Relaxed structures: LaRhNiZn

In LaRhNiZn, every Rh atom was replaced by Ag, Pt or Au. Each began in the structure of LaRhNiZn, and the atoms and the lattice relaxed within its symmetry.

LaRhNiZn (R3m), relaxed in PBEsol (our DFT code):
{"group": "R3m", "cell": {"a": 4.262, "c": 14.122}, "sites": [["La", "3a", 0, 0, 0], ["Ni", "3a", 0, 0, 0.8074], ["Rh", "3a", 0, 0, 0.2013], ["Zn", "3a", 0, 0, 0.4983]]}

LaRhNiZn (R3m), relaxed in LDA (VASP):
{"group": "R3m", "cell": {"a": 4.214, "c": 13.999}, "sites": [["La", "3a", 0, 0, 0], ["Ni", "3a", 0, 0, 0.1936], ["Rh", "3a", 0, 0, 0.7967], ["Zn", "3a", 0, 0, 0.5027]]}

LaRhNiZn (R3m), relaxed in r2SCAN+SOC (our DFT code):
{"group": "R3m", "cell": {"a": 4.308, "c": 14.313}, "sites": [["La", "3a", 0, 0, 0.9997], ["Ni", "3a", 0, 0, 0.81], ["Rh", "3a", 0, 0, 0.1973], ["Zn", "3a", 0, 0, 0.5]]}

LaRhNiZn (R3m), relaxed in TM (VASP):
{"group": "R3m", "cell": {"a": 4.243, "c": 14.27}, "sites": [["La", "3a", 0, 0, 0.0009], ["Ni", "3a", 0, 0, 0.8054], ["Rh", "3a", 0, 0, 0.2058], ["Zn", "3a", 0, 0, 0.495]]}

LaRhNiZn (R3m), relaxed in HSE03 (our DFT code):
{"group": "R3m", "cell": {"a": 4.304, "c": 14.235}, "sites": [["La", "3a", 0, 0, 0.9995], ["Ni", "3a", 0, 0, 0.805], ["Rh", "3a", 0, 0, 0.2036], ["Zn", "3a", 0, 0, 0.4989]]}

LaRhNiZn (R3m), relaxed in HSE06 (our DFT code):
{"group": "R3m", "cell": {"a": 4.303, "c": 14.216}, "sites": [["La", "3a", 0, 0, 0.0006], ["Ni", "3a", 0, 0, 0.195], ["Rh", "3a", 0, 0, 0.7964], ["Zn", "3a", 0, 0, 0.501]]}

LaAgNiZn (R3m), relaxed in PBEsol (our DFT code):
{"group": "R3m", "cell": {"a": 4.321, "c": 14.554}, "sites": [["Ag", "3a", 0, 0, 0.2124], ["La", "3a", 0, 0, 0.0071], ["Ni", "3a", 0, 0, 0.8016], ["Zn", "3a", 0, 0, 0.4859]]}

LaAgNiZn (R3m), relaxed in LDA (VASP):
{"group": "R3m", "cell": {"a": 4.271, "c": 14.416}, "sites": [["Ag", "3a", 0, 0, 0.7875], ["La", "3a", 0, 0, 0.993], ["Ni", "3a", 0, 0, 0.1986], ["Zn", "3a", 0, 0, 0.5139]]}

LaAgNiZn (R3m), relaxed in r2SCAN+SOC (our DFT code):
{"group": "R3m", "cell": {"a": 4.349, "c": 14.86}, "sites": [["Ag", "3a", 0, 0, 0.7885], ["La", "3a", 0, 0, 0.9919], ["Ni", "3a", 0, 0, 0.1976], ["Zn", "3a", 0, 0, 0.515]]}

LaAgNiZn (R3m), relaxed in HSE06 (our DFT code):
{"group": "R3m", "cell": {"a": 4.427, "c": 14.548}, "sites": [["Ag", "3a", 0, 0, 0.2124], ["La", "3a", 0, 0, 0.0063], ["Ni", "3a", 0, 0, 0.8021], ["Zn", "3a", 0, 0, 0.4862]]}

LaPtNiZn (R3m), relaxed in r2SCAN (our DFT code):
{"group": "R3m", "cell": {"a": 4.301, "c": 14.645}, "sites": [["La", "3a", 0, 0, 0.0003], ["Ni", "3a", 0, 0, 0.1943], ["Pt", "3a", 0, 0, 0.795], ["Zn", "3a", 0, 0, 0.5035]]}

LaPtNiZn (R3m), relaxed in PBEsol (our DFT code):
{"group": "R3m", "cell": {"a": 4.278, "c": 14.381}, "sites": [["La", "3a", 0, 0, 0.9999], ["Ni", "3a", 0, 0, 0.8047], ["Pt", "3a", 0, 0, 0.2059], ["Zn", "3a", 0, 0, 0.4965]]}

LaPtNiZn (R3m), relaxed in LDA (VASP):
{"group": "R3m", "cell": {"a": 4.237, "c": 14.269}, "sites": [["La", "3a", 0, 0, 0.9998], ["Ni", "3a", 0, 0, 0.1958], ["Pt", "3a", 0, 0, 0.7931], ["Zn", "3a", 0, 0, 0.5043]]}

LaPtNiZn (R3m), relaxed in r2SCAN+SOC (our DFT code):
{"group": "R3m", "cell": {"a": 4.303, "c": 14.65}, "sites": [["La", "3a", 0, 0, 0.9991], ["Ni", "3a", 0, 0, 0.8065], ["Pt", "3a", 0, 0, 0.204], ["Zn", "3a", 0, 0, 0.4974]]}

LaPtNiZn (R3m), relaxed in HSE06 (our DFT code):
{"group": "R3m", "cell": {"a": 4.336, "c": 14.451}, "sites": [["La", "3a", 0, 0, 0.9992], ["Ni", "3a", 0, 0, 0.8037], ["Pt", "3a", 0, 0, 0.206], ["Zn", "3a", 0, 0, 0.4982]]}

LaAuNiZn (R3m), relaxed in PBEsol (our DFT code):
{"group": "R3m", "cell": {"a": 4.309, "c": 14.627}, "sites": [["Au", "3a", 0, 0, 0.2122], ["La", "3a", 0, 0, 0.0054], ["Ni", "3a", 0, 0, 0.802], ["Zn", "3a", 0, 0, 0.4874]]}

LaAuNiZn (R3m), relaxed in LDA (VASP):
{"group": "R3m", "cell": {"a": 4.265, "c": 14.513}, "sites": [["Au", "3a", 0, 0, 0.7874], ["La", "3a", 0, 0, 0.9944], ["Ni", "3a", 0, 0, 0.1984], ["Zn", "3a", 0, 0, 0.5129]]}

LaAuNiZn (R3m), relaxed in r2SCAN+SOC (our DFT code):
{"group": "R3m", "cell": {"a": 4.324, "c": 14.953}, "sites": [["Au", "3a", 0, 0, 0.7894], ["La", "3a", 0, 0, 0.9946], ["Ni", "3a", 0, 0, 0.1969], ["Zn", "3a", 0, 0, 0.5122]]}

LaAuNiZn (R3m), relaxed in TM (VASP):
{"group": "R3m", "cell": {"a": 4.32, "c": 14.664}, "sites": [["Au", "3a", 0, 0, 0.211], ["La", "3a", 0, 0, 0.0051], ["Ni", "3a", 0, 0, 0.8009], ["Zn", "3a", 0, 0, 0.49]]}

LaAuNiZn (R3m), relaxed in HSE03 (our DFT code):
{"group": "R3m", "cell": {"a": 4.402, "c": 14.623}, "sites": [["Au", "3a", 0, 0, 0.2116], ["La", "3a", 0, 0, 0.0043], ["Ni", "3a", 0, 0, 0.802], ["Zn", "3a", 0, 0, 0.4891]]}

LaAuNiZn (R3m), relaxed in HSE06 (our DFT code):
{"group": "R3m", "cell": {"a": 4.403, "c": 14.586}, "sites": [["Au", "3a", 0, 0, 0.7886], ["La", "3a", 0, 0, 0.9959], ["Ni", "3a", 0, 0, 0.1979], ["Zn", "3a", 0, 0, 0.5106]]}

LaAgNiZn (R3m), held on the lattice of LaRhNiZn, relaxed in r2SCAN (our DFT code):
{"group": "R3m", "cell": {"a": 4.309, "c": 14.31}, "sites": [["Ag", "3a", 0, 0, 0.7859], ["La", "3a", 0, 0, 0.9928], ["Ni", "3a", 0, 0, 0.1994], ["Zn", "3a", 0, 0, 0.5149]]}

LaAgNiZn (R3m), held on the lattice of LaRhNiZn, relaxed in PBEsol (our DFT code):
{"group": "R3m", "cell": {"a": 4.262, "c": 14.122}, "sites": [["Ag", "3a", 0, 0, 0.215], ["La", "3a", 0, 0, 0.0069], ["Ni", "3a", 0, 0, 0.7992], ["Zn", "3a", 0, 0, 0.4859]]}

LaAgNiZn (R3m), held on the lattice of LaRhNiZn, relaxed in LDA (VASP):
{"group": "R3m", "cell": {"a": 4.214, "c": 13.999}, "sites": [["Ag", "3a", 0, 0, 0.7849], ["La", "3a", 0, 0, 0.9931], ["Ni", "3a", 0, 0, 0.2011], ["Zn", "3a", 0, 0, 0.5139]]}

LaAgNiZn (R3m), held on the lattice of LaRhNiZn, relaxed in r2SCAN+SOC (our DFT code):
{"group": "R3m", "cell": {"a": 4.308, "c": 14.313}, "sites": [["Ag", "3a", 0, 0, 0.786], ["La", "3a", 0, 0, 0.9928], ["Ni", "3a", 0, 0, 0.1993], ["Zn", "3a", 0, 0, 0.5148]]}

LaAgNiZn (R3m), held on the lattice of LaRhNiZn, relaxed in HSE06 (our DFT code):
{"group": "R3m", "cell": {"a": 4.302, "c": 14.216}, "sites": [["Ag", "3a", 0, 0, 0.2152], ["La", "3a", 0, 0, 0.0071], ["Ni", "3a", 0, 0, 0.7986], ["Zn", "3a", 0, 0, 0.4862]]}
